Relaxed structures: Ag4Al3

In Ag4Al3, every Al atom was replaced by Si, Ga or In. Each began in the structure of Ag4Al3, and the atoms and the lattice relaxed within its symmetry.

Ag4Al3 (I4mm), relaxed in BEEF-vdW (VASP):
{"group": "I4mm", "cell": {"a": 2.92, "c": 28.746}, "sites": [["Ag", "2a", 0, 0, 0.0012], ["Ag", "2a", 0, 0, 0.2877], ["Ag", "2a", 0, 0, 0.7115], ["Ag", "2a", 0, 0, 0.864], ["Al", "2a", 0, 0, 0.1424], ["Al", "2a", 0, 0, 0.4318], ["Al", "2a", 0, 0, 0.5732]]}

Ag4Si3 (I4mm), unstable to distortion according to a learned potential, relaxed in PBEsol (VASP):
{"group": "I4mm", "cell": {"a": 2.817, "c": 28.007}, "sites": [["Ag", "2a", 0, 0, 0.0047], ["Ag", "2a", 0, 0, 0.2859], ["Ag", "2a", 0, 0, 0.7103], ["Ag", "2a", 0, 0, 0.8616], ["Si", "2a", 0, 0, 0.1405], ["Si", "2a", 0, 0, 0.4321], ["Si", "2a", 0, 0, 0.5769]]}

Ag4Si3 (I4mm), unstable to distortion according to a learned potential, relaxed in BEEF-vdW (VASP):
{"group": "I4mm", "cell": {"a": 2.901, "c": 28.566}, "sites": [["Ag", "2a", 0, 0, 0.0062], ["Ag", "2a", 0, 0, 0.2853], ["Ag", "2a", 0, 0, 0.7081], ["Ag", "2a", 0, 0, 0.8625], ["Si", "2a", 0, 0, 0.1361], ["Si", "2a", 0, 0, 0.4336], ["Si", "2a", 0, 0, 0.5802]]}

Ag4Ga3 (I4mm), unstable to distortion according to a learned potential, relaxed in PBEsol (VASP):
{"group": "I4mm", "cell": {"a": 2.862, "c": 28.619}, "sites": [["Ag", "2a", 0, 0, 0.2886], ["Ag", "2a", 0, 0, 0.7167], ["Ag", "2a", 0, 0, 0.8607], ["Ag", "2a", 0, 0, 0.9984], ["Ga", "2a", 0, 0, 0.1472], ["Ga", "2a", 0, 0, 0.4293], ["Ga", "2a", 0, 0, 0.571]]}

Ag4Ga3 (I4mm), unstable to distortion according to a learned potential, relaxed in BEEF-vdW (VASP):
{"group": "I4mm", "cell": {"a": 2.952, "c": 30.06}, "sites": [["Ag", "2a", 0, 0, 0.2887], ["Ag", "2a", 0, 0, 0.7175], ["Ag", "2a", 0, 0, 0.86], ["Ag", "2a", 0, 0, 0.9983], ["Ga", "2a", 0, 0, 0.1471], ["Ga", "2a", 0, 0, 0.429], ["Ga", "2a", 0, 0, 0.5711]]}

Ag4In3 (I4mm), unstable to distortion according to a learned potential, relaxed in PBEsol (VASP):
{"group": "I4mm", "cell": {"a": 3.167, "c": 27.524}, "sites": [["Ag", "2a", 0, 0, 0.2911], ["Ag", "2a", 0, 0, 0.7293], ["Ag", "2a", 0, 0, 0.8526], ["Ag", "2a", 0, 0, 0.9921], ["In", "2a", 0, 0, 0.1589], ["In", "2a", 0, 0, 0.4219], ["In", "2a", 0, 0, 0.5659]]}

Ag4In3 (I4mm), unstable to distortion according to a learned potential, relaxed in BEEF-vdW (VASP):
{"group": "I4mm", "cell": {"a": 3.289, "c": 28.628}, "sites": [["Ag", "2a", 0, 0, 0.2911], ["Ag", "2a", 0, 0, 0.7298], ["Ag", "2a", 0, 0, 0.8521], ["Ag", "2a", 0, 0, 0.9921], ["In", "2a", 0, 0, 0.1586], ["In", "2a", 0, 0, 0.4219], ["In", "2a", 0, 0, 0.5663]]}

Ag4Si3 (I4mm), held on the lattice of Ag4Al3, relaxed in r2SCAN (VASP):
{"group": "I4mm", "cell": {"a": 2.857, "c": 28.494}, "sites": [["Ag", "2a", 0, 0, 0.0052], ["Ag", "2a", 0, 0, 0.2857], ["Ag", "2a", 0, 0, 0.7101], ["Ag", "2a", 0, 0, 0.8612], ["Si", "2a", 0, 0, 0.1385], ["Si", "2a", 0, 0, 0.4322], ["Si", "2a", 0, 0, 0.5791]]}

Ag4Si3 (I4mm), held on the lattice of Ag4Al3, relaxed in PBEsol (VASP):
{"group": "I4mm", "cell": {"a": 2.853, "c": 28.106}, "sites": [["Ag", "2a", 0, 0, 0.0045], ["Ag", "2a", 0, 0, 0.286], ["Ag", "2a", 0, 0, 0.7105], ["Ag", "2a", 0, 0, 0.8615], ["Si", "2a", 0, 0, 0.1407], ["Si", "2a", 0, 0, 0.432], ["Si", "2a", 0, 0, 0.5768]]}

Ag4Si3 (I4mm), held on the lattice of Ag4Al3, relaxed in BEEF-vdW (VASP):
{"group": "I4mm", "cell": {"a": 2.921, "c": 28.735}, "sites": [["Ag", "2a", 0, 0, 0.006], ["Ag", "2a", 0, 0, 0.2853], ["Ag", "2a", 0, 0, 0.7082], ["Ag", "2a", 0, 0, 0.8625], ["Si", "2a", 0, 0, 0.136], ["Si", "2a", 0, 0, 0.4336], ["Si", "2a", 0, 0, 0.5804]]}
